Relaxed structures: Y3In3Se2S4

In Y3In3Se2S4, every Y atom was replaced by Al, La or Lu. Each began in the structure of Y3In3Se2S4, and the atoms and the lattice relaxed within its symmetry.

Y3In3Se2S4 (P1), relaxed in SOGGA (VASP):
12
Lattice="-5.8797 -3.3941 0.001 5.8771 -3.3896 0.0094 1.9652 1.12 7.5511" pbc="T T T"
Y -5.821 -3.385 0.011
Y -1.964 -3.391 0.008
S 1.974 -1.155 1.471
S -0.018 -4.528 1.563
Se 3.909 -4.496 1.706
In 0.115 -2.223 3.746
In 3.828 -2.136 3.67
In -3.913 -2.409 3.764
Se 0.012 -4.553 5.89
S -1.942 -1.151 6.018
S 1.936 -1.13 6.095
Y 3.859 -2.294 7.538

Al3In3Se2S4 (P1), relaxed in SOGGA (VASP):
12
Lattice="-5.3228 -3.0677 -0.004 5.3174 -3.0582 0.002 1.774 1.0291 7.5373" pbc="T T T"
Al -1.772 -3.059 0.013
Al 1.705 -3.088 0.016
S 0.008 -4.129 1.316
S 1.805 -1.022 1.262
Se 3.567 -4.054 1.463
In -3.652 -2.162 3.394
In 3.392 -1.972 3.954
In 0.054 -1.943 3.962
Se 0.02 -4.099 6.065
S -1.728 -0.993 6.151
S 1.763 -1.019 6.256
Al -3.417 -2.029 7.481

La3In3Se2S4 (P1), relaxed in SOGGA (VASP):
12
Lattice="-6.199 -3.4978 0.0941 6.4077 -3.8607 -0.0961 1.9557 1.1679 7.0131" pbc="T T T"
La 0.166 0.063 0.516
S 2.356 -1.543 1.417
S 0.007 -4.627 1.538
Se 4.123 -5.052 1.573
In 4.208 -2.535 3.189
In 0.129 -2.488 3.31
In -4.359 -2.539 3.77
Se 0.346 -4.967 5.522
S -2.392 -1.324 5.573
S 2.046 -0.968 5.679
La 4.095 -2.582 6.635
La -0.069 -2.392 6.804

Lu3In3Se2S4 (P1), relaxed in SOGGA (VASP):
12
Lattice="-5.7415 -3.3133 0.0107 5.7445 -3.3186 0.0215 1.9197 1.0692 7.586" pbc="T T T"
Lu -5.697 -3.306 0.052
S 1.925 -1.14 1.443
S -0.03 -4.411 1.543
Se 3.801 -4.4 1.691
In 3.754 -2.055 3.621
In 0.127 -2.193 3.717
In -3.731 -2.382 3.967
Se 0.018 -4.487 5.956
S -1.918 -1.161 6.075
S 1.881 -1.125 6.155
Lu 3.758 -2.272 7.569
Lu -0.009 -2.247 7.593

La3In3Se2S4 (P1), held on the lattice of Y3In3Se2S4, relaxed in PBEsol (our DFT code):
12
Lattice="-5.9276 -3.4223 -0.0011 5.9251 -3.418 0.0092 1.9824 1.1318 7.5714" pbc="T T T"
La -1.991 -3.416 0.122
La 0.048 0.016 0.249
S 2.025 -1.4 1.557
S 0.062 -4.447 1.73
Se 3.753 -4.462 1.822
In 3.932 -2.085 3.524
In 0.062 -2.173 3.78
In -3.899 -2.503 3.912
Se 0.244 -4.488 5.792
S -2.008 -1.4 5.897
S 1.789 -1.002 6.041
La 3.91 -2.328 7.153

La3In3Se2S4 (P1), held on the lattice of Y3In3Se2S4, relaxed in SOGGA (VASP):
12
Lattice="-5.8789 -3.3932 0.0019 5.8772 -3.3903 0.0112 1.9655 1.1166 7.5524" pbc="T T T"
La -1.976 -3.393 0.166
La 0.047 0.016 0.27
S 1.998 -1.437 1.545
S 0.076 -4.405 1.76
Se 3.691 -4.405 1.823
In 3.912 -2.038 3.504
In 0.054 -2.121 3.792
In -3.85 -2.516 3.907
Se 0.282 -4.428 5.759
S -1.984 -1.439 5.876
S 1.734 -0.989 6.032
La 3.879 -2.318 7.067
